Cubic TaRuAs from first principles

This crystal was built from TaRuSb (F-43m) by replacing Sb by As.

How was it computed?
We optimised the atoms and lattice with plane-wave r2SCAN in VASP, keeping the symmetry. We then ran the hybrid HSE06 (VASP) on the result.

Computing times, on virtual CPUs of a shared Intel Xeon server
Method | k-points | One run
r2SCAN (VASP) | 8×8×8 | not given
TASK (GPAW) | 8×8×8 | 34 s on 2 CPUs
LAK (VASP) | 8×8×8 | not given
HSE03 (VASP) | 4×4×4 | not given
HSE06 (VASP) | 4×4×4 | not given
RPA@r2SCAN (VASP) | n/a | not given
One run is the wall time to compute the 3-atom cell from scratch, at fixed geometry with those k-points, plus any analysis of its bands, orbitals and charges, which differs between methods. The RPA's time for a cell covers about twenty starts of its program, on the primitive cell and several k-meshes, which count as one run.

A mobility here is the drift mobility that phonons alone allow, with no impurities, defects or alloy disorder; a Hall mobility can be 0.6 to 2 times that. It is from the Boltzmann equation at the r2SCAN geometry, with bands fitted to a separate HSE06 run and spin–orbit coupling added. The phonons and couplings are PBEsol's, as the program for them takes no meta-GGA. The phonons are adjusted to match the speeds of sound and zone-centre vibrations of r2SCAN (VASP), and PBEsol's permittivity is lowered by a rule tuned to measured ones. In tests with r2SCAN the mobility was 0.7 to 1.2 times the highest measured one for the purest crystals (Si, Ge, GaAs and InP). Across 33 crystals this ratio was typically 1.3, as it was with PBEsol, and between 0.8 and 5 in four cases out of five. A change of under about 10% can be numerical. For electrons, two kinds of valley lie so close in energy that HSE06's usual error could change the mobility greatly.

Where are the atoms?
The crystal is cubic (F-43m). Its primitive cell in extended XYZ format, in Å:
3
Lattice="0 2.97 2.97 2.97 0 2.97 2.97 2.97 0" pbc="T T T"
Ru 4.455 4.455 4.455
As 2.97 2.97 2.97
Ta 0 0 0

What does the calculation predict?
Property | Method and value
Band gap (eV) | r2SCAN gives 0.86, HSE06 gives 1.33
Formation energy (eV/atom) | r2SCAN gives −0.520
Volume per atom (Å³) | r2SCAN gives 17.47
Electron mobility at 300 K (mean over directions), in cm²/(V s) | r2SCAN gives 501

In r2SCAN the gap is indirect; the conduction edge is mainly As s and Ta s. All-electron PBEsol in the program Elk disagrees on the band gap, giving 0.43 eV. Local-orbital PBEsol in the program PySCF disagrees on the band gap, giving 0.47 eV.

What is known of its stability?
At 0 K, r2SCAN finds no imaginary vibration at the zone centre. The RPA's numerical error is about 5 meV per atom in a crystal with a clear gap and 15 in one without, or at times three times that, so it doesn't resolve smaller differences. In RPA@r2SCAN (VASP), at the r2SCAN geometry, this crystal's formation energy from the elements is −0.483 eV/atom.